SrCaFe2Bi4 (P4mm)

This crystal was modelled from SrCaMn2Bi4 (P4mm; itself made from CaMnBi2 by substitution) by replacing Mn by Fe.

How was it computed?
GPAW relaxed the cell in PBE, with GPAW's PBE PAW data sets, plane waves to 550 eV, Gaussian smearing of 0.1 eV. That geometry also served for rSCAN (VASP). A copy was also relaxed with the machine-learned potential SevenNet-0.

Computing times, on virtual CPUs of a shared server
Method | k-points | One run
PBE (GPAW) | 8×8×3 | 2 min on 8 CPUs
rSCAN (VASP) | 8×8×3 | not given
SevenNet-0 | n/a | under 1 s on 1 CPU
One run is the wall time to compute the 8-atom cell from scratch, at fixed geometry with those k-points, plus any analysis of its bands, orbitals and charges, which differs between methods.

A machine-learned potential finds that this structure, once disturbed, distorts and gains at least 40 meV per atom. The density of states is a broadened average over interpolated bands, and can be 20% or more from the value at the Fermi level itself. In a related crystal, the density of states at E_F still moved on a denser k-mesh. Bulk SrCaFe2Bi4 was computed with parallel spins. At its relaxed geometry under PBE, one antiparallel start ends about 50 meV per magnetic atom lower, so the moment, gap and stability given are not the ground state's.

Where are the atoms?
The crystal is tetragonal, P4mm (No. 99), with a = 4.506 Å, c = 10.871 Å. Its sites are Ca 1a (0, 0, 0.7553); Fe 2c (0, 1/2, 0.9912); Sr 1b (1/2, 1/2, 0.2551); Bi 2c (0, 1/2, 0.5127), 1a (0, 0, 0.1379), 1b (1/2, 1/2, 0.8439).

What does the calculation predict?
Method | Formation energy (eV/atom) | Spin moment per atom (μB) | Volume per atom (Å³) | Density of states at E_F (states/eV per atom)
PBE | −0.179 | 0.70 | 27.60 | 0.90
SevenNet-0 | −0.157 | n/a | 26.97 | n/a
rSCAN | n/a | 0.80 | n/a | 0.68

It has no band gap in PBE, and the states at the Fermi level are mainly Fe d.

What is known of its stability?
At 0 K, SevenNet-0 finds it unstable, with imaginary vibration at the zone centre (down to 60i cm⁻¹).